TiNb2Mo2N5 (P3m1)

The starting structure is that of MoN (P-6m2), with 2/5 of the Mo replaced by Nb and 1/5 of the Mo replaced by Ti in one ordered arrangement.

VASP relaxed the cell in PBE, with PBE PAW potentials (N, Ti_sv, Nb_sv, Mo_sv), a 520 eV cutoff, Gaussian smearing of 0.1 eV. A copy was also relaxed with the machine-learned potential PET-OMat-S.

Computing times, on virtual CPUs of a shared server
Method | k-points | One run
PBE (VASP) | 12×12×2 | not given
r2SCAN (GPAW) | 12×12×2 | 2.8 min on 8 CPUs
PET-OMat-S | n/a | under 1 s on 1 CPU
One run is the wall time to compute the 10-atom cell from scratch, at fixed geometry with those k-points, plus any analysis of its bands, orbitals and charges, which differs between methods.

The density of states is a broadened average over interpolated bands, and can be 20% or more from the value at the Fermi level itself.

The crystal is trigonal (P3m1). Its primitive cell in extended XYZ format, in Å:
10
Lattice="1.4579 -2.5251 0 -2.9157 0 0 0 0 -14.1408" pbc="T T T"
N 0 -1.683 -12.755
N 0 -1.683 -9.865
N 0 -1.683 -7.086
N 0 -1.683 -4.204
N 0 -1.683 -1.434
Ti 0 0 -0.013
Nb 0 0 -11.353
Nb 0 0 -5.644
Mo 0 0 -8.492
Mo 0 0 -2.787

At 0 K, PET-OMat-S finds no imaginary vibration in a supercell of 40 atoms.

Property | PBE | PET-OMat-S
Formation energy (eV/atom) | −0.915 | −0.945
Bulk modulus (GPa) | n/a | 312
Density of states within 0.4 eV of E_F (states/eV per atom) | 0.39 | n/a